Relaxed structures from a DFT study of B on Y's site in Y2O3 (Ia-3)

They can include metastable forms and reference structures, such as a clean host or a free molecule. Learned potentials proposed many of the starting structures, and made any amorphous part.

A periodic cell (BO48Y31), relaxed in r2SCAN:
80
Lattice="0 0 -10.6087 0 10.6087 0 10.6087 0 0" pbc="T T T"
Y 10.605 5.279 -10.597
Y 7.94 7.624 -10.586
Y 2.648 2.972 -10.543
O 3.821 1.364 -9.571
O 6.781 3.904 -9.584
O 1.482 6.765 -9.554
O 1.376 9.947 -9.563
O 8.929 9.108 -9.386
O 1.066 3.845 -9.203
O 6.32 6.761 -9.232
O 4.2 9.067 -9.216
O 6.631 0.994 -9.133
O 9.362 1.72 -9.082
O 3.902 4.246 -9.127
O 9.257 6.312 -9.092
Y 10.525 8.008 -8.38
Y 5.328 2.635 -8.323
Y 2.996 0.041 -7.972
Y 8.334 0.05 -8.006
Y 7.617 5.264 -7.964
Y 2.295 5.331 -7.938
Y 10.579 2.658 -7.607
Y 5.33 7.949 -7.604
O 1.384 1.013 -6.797
O 3.933 6.348 -6.791
O 6.699 9.57 -6.803
O 4.243 1.477 -6.72
O 6.353 3.785 -6.682
O 9.23 4.284 -6.749
O 1.032 6.838 -6.695
O 9.644 9.141 -6.663
O 3.786 9.232 -6.36
O 1.511 3.96 -6.316
O 6.821 6.671 -6.349
O 9.158 1.388 -6.249
Y 10.601 0.014 -5.278
Y 2.66 2.319 -5.325
Y 7.974 2.997 -5.274
Y 0 5.336 -5.298
Y 5.32 5.292 -5.309
Y 2.649 7.605 -5.297
Y 7.983 8.318 -5.331
Y 5.331 10.601 -5.338
O 6.775 1.374 -4.283
O 3.823 3.909 -4.267
O 9.142 6.725 -4.221
O 1.516 9.218 -4.181
O 6.335 9.081 -3.97
O 1.107 1.502 -3.868
O 9.593 3.834 -3.899
O 4.248 6.758 -3.933
O 3.943 1.037 -3.844
O 6.697 4.267 -3.795
O 1.364 6.364 -3.757
O 9.235 9.554 -3.805
Y 5.32 2.638 -3
Y 10.574 7.985 -2.952
Y 2.377 0.001 -2.732
Y 7.598 0.002 -2.653
Y 2.983 5.245 -2.659
Y 8.316 5.317 -2.635
Y 10.536 2.621 -2.307
Y 5.33 7.922 -2.349
O 9.065 1.231 -1.7
O 1.393 4.145 -1.458
O 6.678 6.323 -1.505
O 3.911 9.5 -1.52
O 6.247 1.435 -1.389
O 4.234 3.762 -1.37
O 9.605 6.829 -1.345
O 1.039 9.327 -1.222
O 3.813 6.627 -1.066
O 6.774 9.195 -1.064
O 9.116 3.981 -1.018
O 1.439 1.037 -0.787
B 1.167 10.376 -0.265
Y 7.99 2.265 -0.026
Y 5.326 5.252 -0.017
Y 2.757 8.207 -0.015
Y 5.319 10.583 -0.01

A periodic cell (BO48Y31, charge +2), relaxed in r2SCAN:
80
Lattice="0 0 -10.6087 0 10.6087 0 10.6087 0 0" pbc="T T T"
Y 8.05 2.213 -10.564
Y 0.021 5.292 -10.59
Y 5.369 5.297 -10.602
Y 2.707 8.289 -10.547
B 10.262 10.33 -9.953
O 3.861 1.39 -9.557
O 6.895 3.882 -9.574
O 9.185 9.307 -9.559
O 1.514 6.723 -9.54
O 0.977 9.711 -9.532
O 9.844 1.025 -9.337
O 1.044 3.798 -9.24
O 6.377 6.832 -9.238
O 4.167 9.106 -9.215
O 6.745 1.023 -9.116
O 3.996 4.296 -9.086
O 9.236 6.396 -9.116
Y 5.35 2.667 -8.303
Y 10.603 7.932 -8.305
Y 2.988 0.066 -7.972
Y 7.638 5.296 -7.954
Y 2.333 5.296 -7.95
Y 8.287 10.551 -7.89
Y 0.06 2.569 -7.671
Y 5.28 7.918 -7.601
O 9.267 4.202 -6.854
O 1.386 0.979 -6.813
O 3.918 6.345 -6.76
O 6.663 9.519 -6.795
O 4.254 1.463 -6.731
O 6.376 3.796 -6.673
O 1.052 6.795 -6.681
O 9.563 9.073 -6.671
O 9.137 1.354 -6.399
O 1.497 3.872 -6.401
O 6.79 6.663 -6.356
O 3.759 9.252 -6.359
Y 2.678 2.323 -5.335
Y 7.997 2.976 -5.31
Y 0.025 5.239 -5.336
Y 5.321 5.286 -5.297
Y 2.648 7.611 -5.272
Y 7.926 8.262 -5.314
Y 0.006 10.59 -5.286
Y 5.314 10.6 -5.324
O 6.837 1.346 -4.261
O 3.829 3.911 -4.257
O 9.127 6.649 -4.263
O 1.456 9.195 -4.084
O 1.052 1.501 -4.008
O 9.609 3.78 -3.917
O 4.266 6.795 -3.91
O 6.335 9.112 -3.913
O 3.977 1.052 -3.846
O 6.722 4.244 -3.805
O 1.365 6.324 -3.823
O 9.203 9.533 -3.84
Y 10.505 7.874 -3.085
Y 5.347 2.664 -2.989
Y 2.398 0.131 -2.711
Y 7.612 10.542 -2.675
Y 8.332 5.23 -2.634
Y 3.024 5.305 -2.648
Y 0.161 2.655 -2.282
Y 5.297 7.938 -2.295
O 1.4 4.357 -1.467
O 6.74 6.364 -1.492
O 3.808 9.531 -1.455
O 9.407 0.868 -1.412
O 6.478 1.492 -1.363
O 4.337 3.85 -1.382
O 9.638 6.823 -1.368
O 1.846 1.605 -1.322
O 9.18 3.828 -1.03
O 3.825 6.705 -0.995
O 6.753 9.236 -1.031
O 10.287 10.392 -0.883
Y 5.305 0.032 -0.006
Y 2.716 3.03 -0.007
Y 7.981 7.651 -0.021

A periodic cell (BO48Y31, charge +4), relaxed in r2SCAN:
80
Lattice="0 0 -10.6087 0 10.6087 0 10.6087 0 0" pbc="T T T"
Y 8.042 2.256 -10.572
Y 2.682 3.014 -10.547
Y 2.76 8.25 -10.536
O 3.819 1.363 -9.614
O 6.876 3.873 -9.597
O 1.5 6.728 -9.55
O 9.322 9.37 -9.603
B 10.382 10.331 -9.523
O 6.364 6.812 -9.258
O 1.061 9.78 -9.308
O 9.942 1.026 -9.22
O 1.029 3.805 -9.24
O 4.202 9.11 -9.224
O 6.761 1.03 -9.129
O 3.929 4.236 -9.145
O 9.236 6.394 -9.138
Y 5.342 2.649 -8.317
Y 10.606 7.867 -8.258
Y 2.981 0.042 -7.951
Y 7.624 5.301 -7.97
Y 2.331 5.295 -7.949
Y 8.244 10.569 -7.847
Y 0.067 2.604 -7.617
Y 5.285 7.913 -7.609
O 9.251 4.213 -6.868
O 1.396 0.997 -6.77
O 3.918 6.333 -6.782
O 6.654 9.521 -6.792
O 4.264 1.458 -6.739
O 6.351 3.8 -6.71
O 1.061 6.786 -6.676
O 9.555 9.088 -6.684
O 9.125 1.352 -6.382
O 1.502 3.888 -6.387
O 6.791 6.663 -6.365
O 3.759 9.235 -6.352
Y 0.003 5.261 -5.37
Y 2.702 2.333 -5.341
Y 7.951 2.983 -5.347
Y 5.314 5.285 -5.311
Y 2.673 7.587 -5.277
Y 7.918 8.26 -5.319
Y 5.301 10.591 -5.327
Y 10.607 10.6 -5.293
O 6.821 1.344 -4.278
O 9.118 6.656 -4.281
O 3.846 3.901 -4.246
O 1.488 9.191 -4.091
O 1.095 1.517 -3.953
O 9.555 3.823 -3.976
O 4.269 6.779 -3.905
O 6.338 9.114 -3.91
O 3.964 1.045 -3.814
O 6.705 4.249 -3.821
O 1.363 6.284 -3.819
O 9.225 9.528 -3.827
Y 10.518 7.839 -3.12
Y 5.371 2.66 -2.991
Y 2.386 0.065 -2.782
Y 3.03 5.275 -2.659
Y 8.277 5.274 -2.663
Y 7.606 10.535 -2.718
Y 0.051 2.799 -2.44
Y 5.289 7.94 -2.304
O 9.524 0.964 -1.542
O 1.424 4.203 -1.482
O 6.73 6.377 -1.487
O 3.777 9.548 -1.455
O 6.545 1.496 -1.369
O 4.282 3.765 -1.363
O 9.644 6.852 -1.377
O 0.117 0.248 -1.107
O 1.24 1.193 -1.09
O 9.154 3.875 -1.075
O 3.828 6.681 -1
O 6.771 9.239 -1.039
Y 5.332 0.022 -0.007
Y 0.015 5.297 0.001
Y 5.364 5.273 -0.015
Y 7.97 7.645 -0.029

A periodic cell (BO48Y31, charge -2), relaxed in r2SCAN:
80
Lattice="0 0 -10.6087 0 10.6087 0 10.6087 0 0" pbc="T T T"
Y 2.62 2.998 -10.591
Y 7.971 7.605 -10.601
Y 2.618 8.323 -10.56
O 3.804 1.374 -9.606
O 6.775 3.925 -9.569
O 1.489 6.635 -9.6
O 9.837 1.463 -9.494
O 8.928 9.063 -9.366
O 1.059 3.824 -9.229
O 6.338 6.756 -9.226
O 4.35 9.148 -9.221
O 6.736 1.089 -9.117
O 3.902 4.241 -9.134
O 9.237 6.246 -9.144
O 1.51 9.376 -8.918
Y 5.297 2.648 -8.277
Y 10.588 8 -8.32
Y 2.306 5.33 -7.97
Y 8.305 10.542 -7.982
Y 2.971 10.59 -7.954
Y 7.629 5.276 -7.937
Y 0.067 2.656 -7.62
Y 5.334 7.961 -7.62
O 9.267 4.241 -6.805
O 3.946 6.342 -6.811
O 6.691 9.576 -6.796
O 1.386 1.079 -6.728
O 4.254 1.499 -6.671
O 6.331 3.81 -6.696
O 1.065 6.811 -6.708
O 9.576 9.145 -6.608
O 9.133 1.412 -6.541
O 1.514 3.926 -6.359
O 3.83 9.216 -6.36
O 6.822 6.684 -6.349
Y 0.002 5.356 -5.351
Y 2.67 2.297 -5.266
Y 5.341 5.291 -5.31
Y 2.655 7.634 -5.327
Y 7.973 8.309 -5.286
Y 5.278 10.592 -5.285
Y 10.516 0.097 -5.21
Y 8.077 2.896 -5.185
O 6.666 1.383 -4.338
O 3.834 3.934 -4.258
O 9.108 6.688 -4.289
O 1.511 9.273 -4.277
O 9.662 3.983 -3.933
O 1.411 6.349 -3.853
O 4.284 6.826 -3.936
O 6.377 9.15 -3.917
O 3.908 1.008 -3.768
O 1.163 1.504 -3.795
O 6.711 4.254 -3.82
O 9.246 9.48 -3.76
Y 5.311 2.641 -3.019
Y 0.033 7.936 -2.978
Y 7.731 0.103 -2.725
Y 8.309 5.323 -2.671
Y 2.998 5.319 -2.65
Y 2.256 10.518 -2.6
Y 10.441 2.591 -2.456
Y 5.328 7.999 -2.297
O 1.403 4.231 -1.514
O 6.664 6.334 -1.514
O 1.235 8.922 -1.486
O 3.962 9.62 -1.468
O 6.391 1.51 -1.394
O 4.257 3.789 -1.375
O 9.566 6.769 -1.393
O 9.38 0.887 -1.131
O 9.097 3.893 -1.05
O 3.831 6.694 -1.035
O 6.822 9.23 -1.039
O 1.036 1.363 -0.612
B 10.352 1.121 -0.145
Y 7.876 2.356 -0.015
Y 0.013 5.288 -0.035
Y 5.29 5.317 -0.012
Y 5.357 10.585 -0.004

A periodic cell (BO48Y31, charge -1, atomic moments summing to 0.5 μB), relaxed in r2SCAN:
80
Lattice="0 0 -10.6087 0 10.6087 0 10.6087 0 0" pbc="T T T"
Y 10.6 5.29 -10.588
Y 7.97 7.628 -10.562
Y 2.746 8.224 -10.605
Y 5.305 10.586 -10.605
Y 2.651 2.964 -10.55
O 3.796 1.344 -9.568
O 6.771 3.902 -9.579
O 1.486 6.747 -9.577
O 1.376 10.002 -9.64
O 8.968 9.109 -9.379
O 1.063 3.834 -9.214
O 6.332 6.759 -9.228
O 4.222 9.06 -9.214
O 6.629 0.993 -9.127
O 9.355 1.726 -9.084
O 3.898 4.237 -9.13
O 9.263 6.3 -9.091
Y 5.303 2.615 -8.321
Y 0.015 8.07 -8.313
Y 8.339 0.04 -8.007
Y 7.624 5.264 -7.966
Y 2.278 5.317 -7.946
Y 2.926 10.548 -7.918
Y 10.577 2.661 -7.607
Y 5.345 7.956 -7.595
O 1.394 1.098 -6.802
O 3.921 6.347 -6.816
O 6.718 9.574 -6.8
O 4.245 1.456 -6.711
O 6.34 3.778 -6.682
O 9.219 4.271 -6.742
O 0.961 6.715 -6.698
O 9.572 9.115 -6.652
O 9.167 1.373 -6.257
O 1.515 3.952 -6.312
O 6.817 6.666 -6.345
O 3.918 9.225 -6.293
Y 2.593 7.651 -5.407
Y 0.05 10.566 -5.358
Y 5.366 0.009 -5.335
Y 2.672 2.325 -5.331
Y 7.976 2.988 -5.28
Y 5.305 5.308 -5.311
Y 10.605 5.302 -5.279
Y 7.98 8.309 -5.315
O 6.806 1.386 -4.255
O 3.827 3.922 -4.263
O 9.136 6.71 -4.211
O 1.526 9.208 -4.178
O 4.237 6.784 -3.951
O 1.116 1.491 -3.893
O 9.575 3.806 -3.888
O 6.354 9.092 -3.948
O 3.969 1.055 -3.84
O 6.694 4.279 -3.804
O 1.364 6.367 -3.776
O 9.254 9.554 -3.812
Y 5.332 2.651 -2.996
Y 10.582 7.985 -2.964
Y 2.397 10.607 -2.768
Y 2.984 5.272 -2.672
Y 8.315 5.309 -2.628
Y 7.617 10.606 -2.642
Y 10.548 2.603 -2.312
Y 5.324 7.928 -2.348
O 9.079 1.22 -1.674
O 1.397 4.145 -1.473
O 6.679 6.324 -1.501
O 3.912 9.51 -1.514
O 6.252 1.439 -1.382
O 4.239 3.774 -1.371
O 9.609 6.831 -1.351
O 1.043 9.345 -1.274
O 3.812 6.642 -1.061
O 6.78 9.195 -1.05
O 9.118 3.975 -1.018
O 1.445 1.067 -0.869
B 1.169 10.407 -0.338
Y 7.984 2.269 -0.023
Y 5.324 5.259 -0.01

A periodic cell (BO48Y31, charge +1, atomic moments summing to 0.8 μB), relaxed in r2SCAN:
80
Lattice="0 0 -10.6087 0 10.6087 0 10.6087 0 0" pbc="T T T"
Y 10.605 5.282 -10.601
Y 7.939 7.615 -10.596
Y 2.657 2.968 -10.546
O 3.841 1.364 -9.569
O 6.781 3.914 -9.58
O 1.488 6.757 -9.561
O 1.374 9.951 -9.563
O 8.945 9.117 -9.398
O 1.05 3.819 -9.199
O 6.322 6.767 -9.229
O 4.202 9.076 -9.217
O 6.679 1.026 -9.133
O 9.386 1.678 -9.123
O 3.899 4.246 -9.122
O 9.258 6.323 -9.092
Y 10.544 7.996 -8.376
Y 5.327 2.649 -8.308
Y 3.002 0.044 -7.968
Y 7.617 5.284 -7.96
Y 8.292 10.574 -7.973
Y 2.303 5.338 -7.941
Y 5.31 7.935 -7.603
Y 0.034 2.699 -7.549
O 1.386 1.027 -6.79
O 9.243 4.282 -6.76
O 3.926 6.343 -6.787
O 6.687 9.551 -6.803
O 4.249 1.48 -6.712
O 6.356 3.798 -6.682
O 1.033 6.837 -6.694
O 9.625 9.128 -6.663
O 3.785 9.236 -6.358
O 9.144 1.394 -6.348
O 1.511 3.956 -6.316
O 6.815 6.672 -6.346
Y 10.599 0.006 -5.287
Y 2.672 2.317 -5.308
Y 7.964 3 -5.292
Y 0 5.347 -5.285
Y 5.316 5.297 -5.303
Y 2.649 7.61 -5.294
Y 7.974 8.3 -5.315
Y 5.326 10.599 -5.33
O 6.794 1.371 -4.284
O 3.824 3.911 -4.266
O 9.141 6.724 -4.218
O 1.504 9.227 -4.188
O 6.342 9.088 -3.958
O 1.095 1.495 -3.87
O 9.587 3.821 -3.907
O 4.246 6.761 -3.929
O 3.946 1.036 -3.84
O 6.701 4.261 -3.803
O 1.365 6.37 -3.755
O 9.236 9.565 -3.81
Y 5.316 2.645 -3.01
Y 10.575 7.99 -2.948
Y 2.377 -0.001 -2.735
Y 2.98 5.246 -2.659
Y 7.6 10.596 -2.655
Y 8.311 5.318 -2.644
Y 10.54 2.623 -2.303
Y 5.328 7.919 -2.349
O 9.074 1.214 -1.636
O 1.391 4.135 -1.456
O 6.68 6.324 -1.503
O 3.916 9.512 -1.515
O 6.256 1.443 -1.394
O 4.24 3.76 -1.369
O 9.604 6.82 -1.347
O 1.038 9.332 -1.219
O 3.814 6.63 -1.069
O 6.774 9.199 -1.059
O 9.107 3.972 -1.023
O 1.426 1.04 -0.78
B 1.16 10.377 -0.262
Y 7.909 2.304 -0.086
Y 5.316 5.266 -0.013
Y 2.764 8.207 -0.021
Y 5.316 10.577 -0.006

A periodic cell (BO48Y31, charge +3, atomic moments summing to 0.9 μB), relaxed in r2SCAN:
80
Lattice="0 0 -10.6087 0 10.6087 0 10.6087 0 0" pbc="T T T"
Y 5.294 5.281 -10.606
Y 5.306 10.588 -10.597
Y 2.65 2.997 -10.542
O 0.055 9.502 -9.812
O 3.833 1.378 -9.552
O 6.786 3.939 -9.552
O 9.32 9.221 -9.621
O 9.796 1.466 -9.531
O 1.492 6.747 -9.497
O 1.056 3.876 -9.223
O 6.336 6.819 -9.245
O 4.087 9.133 -9.193
O 6.748 1.062 -9.107
O 3.922 4.246 -9.112
O 9.209 6.324 -9.129
Y 5.328 2.672 -8.284
Y 10.55 7.742 -8.212
Y 8.316 0.018 -7.927
Y 2.348 5.299 -7.921
Y 7.594 5.304 -7.93
Y 3.123 0.086 -7.847
Y 0.07 2.68 -7.643
Y 5.296 7.955 -7.604
O 1.399 0.982 -6.837
O 9.259 4.253 -6.83
O 3.943 6.357 -6.778
O 6.725 9.592 -6.818
O 4.3 1.478 -6.654
O 6.359 3.811 -6.68
O 9.587 9.119 -6.731
O 1.066 6.765 -6.644
O 9.147 1.383 -6.468
O 1.507 3.87 -6.351
O 6.8 6.704 -6.349
O 3.857 9.245 -6.306
Y 7.958 2.977 -5.33
Y 0.021 5.275 -5.292
Y 5.325 5.3 -5.29
Y 2.689 7.605 -5.267
Y 7.978 8.297 -5.299
Y 0.023 10.595 -5.303
Y 2.679 2.289 -5.247
Y 5.354 10.591 -5.229
O 3.832 3.896 -4.257
O 9.131 6.671 -4.288
O 1.523 9.247 -4.258
O 6.877 1.344 -4.217
O 9.56 3.789 -3.952
O 4.29 6.788 -3.909
O 6.425 9.123 -3.872
O 3.928 1.008 -3.763
O 1.067 1.469 -3.848
O 6.696 4.232 -3.822
O 1.4 6.315 -3.807
O 9.274 9.586 -3.811
Y 5.331 2.627 -2.982
Y 0.019 7.925 -2.992
Y 3.024 5.272 -2.668
Y 8.295 5.296 -2.694
Y 2.26 10.534 -2.613
Y 7.69 10.565 -2.6
Y 0.001 2.738 -2.367
Y 5.325 7.955 -2.32
O 1.401 4.209 -1.503
O 6.691 6.33 -1.494
O 3.968 9.572 -1.487
O 6.407 1.463 -1.362
O 4.265 3.762 -1.354
O 9.562 6.772 -1.394
O 1.206 8.942 -1.444
O 9.402 1.027 -1.249
O 9.124 3.919 -1.066
O 3.833 6.655 -1.052
O 6.842 9.215 -0.975
O 1.054 1.401 -0.598
B 10.35 1.163 -0.188
Y 7.924 7.517 -0.075
Y 2.7 8.198 -0.089
Y 7.877 2.368 -0.005
Y 0.017 5.307 -0.033

A periodic cell (BO48Y31), relaxed in r2SCAN:
80
Lattice="0 0 -10.6087 0 10.6087 0 10.6087 0 0" pbc="T T T"
Y 5.298 0.014 -10.577
Y 0.041 0.061 -10.576
Y 7.958 2.314 -10.605
Y 7.967 7.633 -10.608
Y 2.745 8.312 -10.56
O 3.996 1.543 -9.801
O 6.802 3.931 -9.59
O 1.504 6.726 -9.542
O 4.485 8.919 -9.453
O 9.204 9.236 -9.545
O 9.582 1.491 -9.206
O 1.04 3.819 -9.231
O 6.396 6.781 -9.21
O 6.742 1.031 -9.108
O 3.926 4.325 -9.111
O 9.258 6.35 -9.116
O 1.544 9.661 -8.694
Y 5.275 2.608 -8.333
Y 10.604 7.914 -8.258
Y 2.308 5.299 -7.964
Y 7.622 5.296 -7.971
Y 8.312 10.593 -7.949
Y 5.278 7.977 -7.718
Y 0.033 2.632 -7.627
B 2.117 10.141 -7.49
O 1.526 0.682 -6.899
O 9.275 4.223 -6.832
O 3.901 6.433 -6.809
O 3.08 9.404 -6.782
O 6.598 9.568 -6.811
O 6.393 3.865 -6.708
O 1.008 6.736 -6.663
O 9.54 9.083 -6.653
O 4.439 1.7 -6.531
O 1.508 3.833 -6.372
O 6.788 6.692 -6.365
O 9.183 1.362 -6.345
Y 5.322 0.115 -5.343
Y 2.729 2.273 -5.327
Y 7.951 3.004 -5.339
Y 0 5.261 -5.288
Y 5.293 5.316 -5.348
Y 2.583 7.635 -5.331
Y 7.915 8.28 -5.299
Y 10.59 10.568 -5.242
O 6.797 1.375 -4.312
O 3.795 3.934 -4.277
O 9.118 6.67 -4.253
O 1.487 9.218 -4.19
O 1.041 1.486 -3.967
O 4.247 6.855 -3.971
O 9.548 3.793 -3.933
O 6.325 9.154 -3.95
O 3.935 1.03 -3.793
O 6.676 4.273 -3.839
O 1.373 6.361 -3.842
O 9.236 9.543 -3.789
Y 5.312 2.675 -2.991
Y 0.004 7.947 -2.951
Y 3.009 5.336 -2.673
Y 2.317 0.007 -2.619
Y 7.622 0.012 -2.647
Y 8.291 5.292 -2.648
Y 0.016 2.659 -2.317
Y 5.304 7.992 -2.314
O 9.284 1.012 -1.454
O 1.381 4.292 -1.535
O 6.691 6.367 -1.497
O 3.929 9.581 -1.523
O 6.411 1.519 -1.418
O 4.284 3.873 -1.416
O 9.561 6.792 -1.37
O 1.051 9.13 -1.266
O 3.8 6.708 -1.058
O 6.857 9.238 -1.086
O 1.496 1.407 -1.047
O 9.141 3.922 -1.045
Y 2.698 3.022 -0.016
Y 0.022 5.313 -0.008
Y 5.316 5.325 -0.003

A periodic cell (BO48Y31, charge +2), relaxed in r2SCAN:
80
Lattice="0 0 -10.6087 0 10.6087 0 10.6087 0 0" pbc="T T T"
O 4.052 1.626 -9.976
O 6.723 3.919 -9.582
O 1.429 6.828 -9.512
O 9.289 9.228 -9.542
O 9.567 1.508 -9.269
O 0.996 3.897 -9.258
O 6.238 6.899 -9.241
O 6.718 1.017 -9.124
O 3.881 4.306 -9.11
O 9.143 6.319 -9.1
O 4.039 9.263 -9.095
O 2.825 9.982 -8.551
Y 5.204 2.555 -8.38
Y 10.465 7.798 -8.216
Y 2.289 5.312 -7.959
Y 7.501 5.274 -7.966
Y 8.335 10.605 -7.959
Y 10.539 2.74 -7.686
Y 5.276 7.974 -7.562
B 3.059 10.527 -7.105
O 4.031 1.113 -6.919
O 9.179 4.262 -6.858
O 3.875 6.417 -6.79
O 6.684 9.555 -6.808
O 1.748 0.397 -6.697
O 6.256 3.735 -6.697
O 0.999 6.734 -6.652
O 9.539 9.076 -6.666
O 9.243 1.375 -6.386
O 1.458 3.798 -6.408
O 6.737 6.675 -6.362
O 3.67 9.378 -6.35
Y 2.648 2.227 -5.339
Y 7.932 2.978 -5.337
Y 5.25 5.279 -5.33
Y 10.588 5.264 -5.278
Y 2.592 7.63 -5.288
Y 7.945 8.269 -5.296
Y 0.035 10.529 -5.291
Y 5.347 10.606 -5.318
O 6.791 1.372 -4.319
O 3.764 3.886 -4.325
O 9.11 6.661 -4.26
O 1.49 9.205 -4.144
O 1.052 1.499 -3.983
O 9.515 3.795 -3.955
O 4.233 6.808 -3.95
O 6.322 9.117 -3.954
O 3.937 1.037 -3.854
O 6.652 4.261 -3.852
O 1.346 6.34 -3.835
O 9.23 9.533 -3.806
Y 5.288 2.668 -3.007
Y 10.593 7.939 -2.964
Y 7.603 0.002 -2.69
Y 2.983 5.31 -2.7
Y 8.25 5.3 -2.665
Y 2.334 0.016 -2.633
Y 10.598 2.688 -2.361
Y 5.299 7.958 -2.333
O 9.222 1.053 -1.529
O 1.336 4.312 -1.547
O 6.658 6.363 -1.483
O 3.934 9.546 -1.469
O 6.38 1.502 -1.431
O 4.244 3.888 -1.446
O 9.516 6.818 -1.372
O 1.043 9.134 -1.257
O 1.451 1.414 -1.082
O 9.104 3.942 -1.059
O 6.826 9.241 -1.07
O 3.76 6.714 -1.047
Y 10.526 0.114 -0.122
Y 2.668 8.273 -0.054
Y 5.313 0.078 -0.04
Y 7.917 2.346 -0.02
Y 2.635 3.05 -0.048
Y 5.26 5.307 -0.013
Y 10.577 5.33 -0.048
Y 7.928 7.639 -0.013

A periodic cell (BO48Y31, charge +4), relaxed in r2SCAN:
80
Lattice="0 0 -10.6087 0 10.6087 0 10.6087 0 0" pbc="T T T"
Y 7.955 2.342 -10.607
Y 5.263 5.294 -10.596
Y 7.954 7.628 -10.591
O 3.59 1.124 -9.477
O 6.723 3.905 -9.526
O 1.453 6.778 -9.515
O 9.238 9.236 -9.529
O 1.006 3.891 -9.255
O 9.546 1.519 -9.236
O 6.248 6.886 -9.226
O 4.045 9.377 -9.167
O 1.76 10.068 -9.223
O 6.659 1.029 -9.117
O 3.886 4.16 -9.092
O 9.173 6.348 -9.068
B 3.087 10.463 -9.124
Y 5.28 2.606 -8.325
Y 10.538 7.873 -8.242
Y 8.33 0.008 -7.956
Y 2.304 5.308 -7.961
Y 7.508 5.329 -7.958
Y 10.452 2.835 -7.703
Y 5.277 8.045 -7.646
O 3.139 0.108 -6.909
O 9.133 4.305 -6.811
O 3.878 6.508 -6.817
O 6.662 9.596 -6.763
O 4.066 1.266 -6.655
O 6.198 3.714 -6.668
O 1.004 6.721 -6.658
O 9.567 9.119 -6.649
O 9.271 1.405 -6.374
O 1.452 3.768 -6.412
O 6.707 6.714 -6.377
O 3.69 9.528 -6.311
Y 7.935 3.01 -5.292
Y 10.567 5.279 -5.269
Y 5.255 5.352 -5.307
Y 2.549 7.593 -5.263
Y 7.935 8.251 -5.306
Y 5.445 0.01 -5.153
Y 2.668 2.386 -5.164
Y 10.494 10.54 -5.171
O 9.102 6.666 -4.26
O 1.456 9.233 -4.259
O 6.857 1.382 -4.228
O 3.776 3.954 -4.241
O 1.051 1.494 -4.015
O 9.526 3.799 -3.932
O 4.213 6.836 -3.933
O 6.361 9.104 -3.896
O 3.969 1.092 -3.788
O 6.651 4.294 -3.849
O 1.358 6.339 -3.817
O 9.21 9.547 -3.786
Y 10.583 7.927 -2.96
Y 5.325 2.706 -2.949
Y 2.333 10.601 -2.659
Y 7.65 0.003 -2.596
Y 2.976 5.323 -2.619
Y 8.26 5.308 -2.639
Y 10.584 2.677 -2.326
Y 5.3 7.928 -2.297
O 9.241 1.065 -1.487
O 1.36 4.275 -1.484
O 3.939 9.554 -1.479
O 6.348 1.504 -1.365
O 6.66 6.338 -1.446
O 9.525 6.817 -1.365
O 1.036 9.113 -1.359
O 4.223 3.797 -1.347
O 1.499 1.401 -1.126
O 9.106 3.944 -1.037
O 3.79 6.682 -1.021
O 6.807 9.241 -1.01
Y 5.381 0.007 -0.063
Y 2.611 8.267 -0.077
Y 0.021 0.07 -0.024
Y 2.573 2.992 -0.009
Y 10.581 5.34 -0.028

A periodic cell (BO48Y31, charge +4, atomic moments summing to 1.7 μB), relaxed in r2SCAN:
80
Lattice="0 0 -10.6087 0 10.6087 0 10.6087 0 0" pbc="T T T"
O 6.772 3.94 -9.564
O 3.609 1.135 -9.482
O 1.451 6.777 -9.512
O 9.238 9.229 -9.538
O 1.012 3.88 -9.258
O 9.548 1.509 -9.248
O 6.266 6.888 -9.245
O 1.765 10.113 -9.228
B 3.09 10.482 -9.176
O 6.673 1.038 -9.127
O 3.889 4.185 -9.108
O 9.186 6.35 -9.088
O 4.032 9.399 -9.117
Y 5.294 2.633 -8.325
Y 10.529 7.864 -8.242
Y 8.328 0.003 -7.972
Y 2.301 5.3 -7.968
Y 7.535 5.323 -7.972
Y 10.465 2.811 -7.706
Y 5.305 7.987 -7.676
O 9.158 4.295 -6.828
O 3.872 6.514 -6.811
O 6.601 9.597 -6.805
O 6.286 3.793 -6.7
O 0.987 6.702 -6.656
O 9.536 9.105 -6.658
O 4.357 1.697 -6.514
O 2.767 10.498 -6.537
O 9.268 1.387 -6.382
O 1.446 3.773 -6.416
O 6.713 6.724 -6.396
O 3.51 9.488 -6.211
Y 7.947 3.011 -5.307
Y 5.283 5.347 -5.307
Y 10.55 5.259 -5.276
Y 7.901 8.271 -5.303
Y 5.431 0.117 -5.228
Y 2.709 2.411 -5.185
Y 2.514 7.484 -5.216
Y 10.509 10.518 -5.19
O 9.083 6.669 -4.271
O 1.466 9.183 -4.255
O 6.859 1.395 -4.244
O 3.796 3.968 -4.227
O 1.059 1.452 -4.033
O 9.525 3.786 -3.939
O 6.657 4.283 -3.856
O 4.213 6.814 -3.92
O 6.33 9.145 -3.922
O 3.971 1.07 -3.77
O 1.33 6.289 -3.786
O 9.211 9.547 -3.796
Y 10.566 7.919 -2.963
Y 5.324 2.7 -2.948
Y 2.336 10.595 -2.662
Y 7.635 0.004 -2.623
Y 2.985 5.304 -2.601
Y 8.261 5.302 -2.649
Y 10.603 2.661 -2.348
Y 5.299 7.951 -2.313
O 9.246 1.059 -1.508
O 1.369 4.258 -1.477
O 6.662 6.35 -1.471
O 6.353 1.502 -1.372
O 9.529 6.802 -1.373
O 1.034 9.094 -1.356
O 3.936 9.553 -1.446
O 4.234 3.794 -1.345
O 1.504 1.39 -1.127
O 9.124 3.937 -1.057
O 3.792 6.686 -1.019
O 6.814 9.243 -1.021
Y 5.402 0.013 -0.061
Y 2.609 8.259 -0.071
Y 0.011 0.063 -0.042
Y 7.963 2.346 -0.011
Y 2.58 2.986 -0.012
Y 5.28 5.289 0
Y 10.585 5.329 -0.035
Y 7.967 7.626 -0.008
